Crystal record: U4ReOsAl6 (P-3m1)

U4ReOsAl6 was built from U2OsAl3 (P63/mmc) by replacing 50% of the Os by Re in an ordered pattern.

Structure relaxed by PBEsol in our DFT code. Also run on that structure: PBEsol+SOC (VASP).

Computing times, on virtual CPUs of a shared AMD EPYC server
Method | k-points | One run
PBEsol (our DFT code) | 7×7×4 | 2 min on 1 CPU
PBEsol+SOC (VASP) | 7×7×4 | not given
r2SCAN (VASP) | 7×7×4 | not given
mBEEF (VASP) | 7×7×4 | not given
One run is the wall time to compute the 12-atom cell from scratch, at fixed geometry with those k-points, plus any analysis of its bands, orbitals and charges, which differs between methods.

In compounds of U, Np and Pu the orbital moment opposes the spin and is usually the larger, so a spin moment doesn't compare with a measured moment. Several 5f metals to which DFT gives moments, such as δ-Pu and UAl2, really have no magnetic order. Spin-orbit coupling is strong in a 5f shell, and a method leaves it out unless its name or settings say otherwise. Spin-orbit coupling splits 5f bands by about 1 eV, so the gaps, masses and densities of states of a method without it are rough. PBEsol: Without a Hubbard U, the 5f levels lie too near the Fermi level, and PBEsol's volumes for magnetic 5f compounds are typically 4 to 5% below the measured ones. PBEsol+SOC: Without a Hubbard U, the 5f levels lie too near the Fermi level. The density of states is a broadened average over interpolated bands, and can be 20% or more from the value at the Fermi level itself. The spins were started parallel, and another order may lie lower.

Method | Formation energy (eV/atom) | Spin moment per atom (μB) | Volume per atom (Å³) | Density of states within 0.4 eV of E_F (states/eV per atom)
PBEsol | −0.114 | 0.68 | 17.63 | 1.62
PBEsol+SOC | n/a | 0.56 | n/a | 1.75

It has no band gap in PBEsol, and the states at the Fermi level are mainly U f. r2SCAN in the program VASP disagrees on the density of states within 0.4 eV of E_F, giving 0.82 states/eV per atom. rVV10 in our DFT code disagrees on the formation energy, giving −0.288 eV/atom. The hybrid HSE06 in our DFT code has no result, as its electronic state failed the program's own checks. The hybrid HSE06 in the program VASP has no result, as it failed a test of convergence.

At 0 K, PBEsol finds a vibration that is very soft or unstable.

Trigonal, P-3m1 (No. 164), with a = 5.216 Å, c = 8.982 Å
Al 6i (0.3322, 0.1661, 0.249)
Re 1b (0, 0, 1/2)
Os 1a (0, 0, 0)
U 2d (1/3, 2/3, 0.455), 2d (1/3, 2/3, 0.045)